Relaxed structures: MnFe4Co2Pd

In MnFe4Co2Pd, every Fe atom was replaced by V or Os. Each began in the structure of MnFe4Co2Pd, and the atoms and the lattice relaxed within its symmetry.

MnFe4Co2Pd (I4/mmm), spin-polarized, relaxed in HSE06:
{"group": "I4/mmm", "cell": {"a": 5.897, "c": 6.008}, "sites": [["Co", "4c", 0, 0.5, 0], ["Fe", "8f", 0.25, 0.25, 0.25], ["Mn", "2a", 0, 0, 0], ["Pd", "2b", 0, 0, 0.5]]}

MnFe4Co2Pd (I4/mmm), spin-polarized, relaxed in HSEsol:
{"group": "I4/mmm", "cell": {"a": 5.823, "c": 5.895}, "sites": [["Co", "4c", 0, 0.5, 0], ["Fe", "8f", 0.25, 0.25, 0.25], ["Mn", "2a", 0, 0, 0], ["Pd", "2b", 0, 0, 0.5]]}

MnV4Co2Pd (I4/mmm), spin-polarized, unstable to distortion according to a learned potential, relaxed in r2SCAN (doubtful):
{"group": "I4/mmm", "cell": {"a": 5.837, "c": 6.116}, "sites": [["Co", "4c", 0, 0.5, 0], ["Mn", "2a", 0, 0, 0], ["Pd", "2b", 0, 0, 0.5], ["V", "8f", 0.25, 0.25, 0.25]]}

MnOs4Co2Pd (I4/mmm), spin-polarized, unstable to distortion according to a learned potential, relaxed in r2SCAN (doubtful):
{"group": "I4/mmm", "cell": {"a": 6.011, "c": 5.935}, "sites": [["Co", "4c", 0, 0.5, 0], ["Mn", "2a", 0, 0, 0], ["Os", "8f", 0.25, 0.25, 0.25], ["Pd", "2b", 0, 0, 0.5]]}

MnOs4Co2Pd (I4/mmm), spin-polarized, unstable to distortion according to a learned potential, relaxed in HSEsol (doubtful):
{"group": "I4/mmm", "cell": {"a": 5.99, "c": 5.869}, "sites": [["Co", "4c", 0, 0.5, 0], ["Mn", "2a", 0, 0, 0], ["Os", "8f", 0.25, 0.25, 0.25], ["Pd", "2b", 0, 0, 0.5]]}

MnV4Co2Pd (I4/mmm), held on the lattice of MnFe4Co2Pd, spin-polarized, relaxed in PBEsol:
{"group": "I4/mmm", "cell": {"a": 5.734, "c": 5.727}, "sites": [["Co", "4c", 0, 0.5, 0], ["Mn", "2a", 0, 0, 0], ["Pd", "2b", 0, 0, 0.5], ["V", "8f", 0.25, 0.25, 0.25]]}

MnV4Co2Pd (I4/mmm), held on the lattice of MnFe4Co2Pd, spin-polarized, relaxed in r2SCAN (doubtful):
{"group": "I4/mmm", "cell": {"a": 5.821, "c": 5.851}, "sites": [["Co", "4c", 0, 0.5, 0], ["Mn", "2a", 0, 0, 0], ["Pd", "2b", 0, 0, 0.5], ["V", "8f", 0.25, 0.25, 0.25]]}
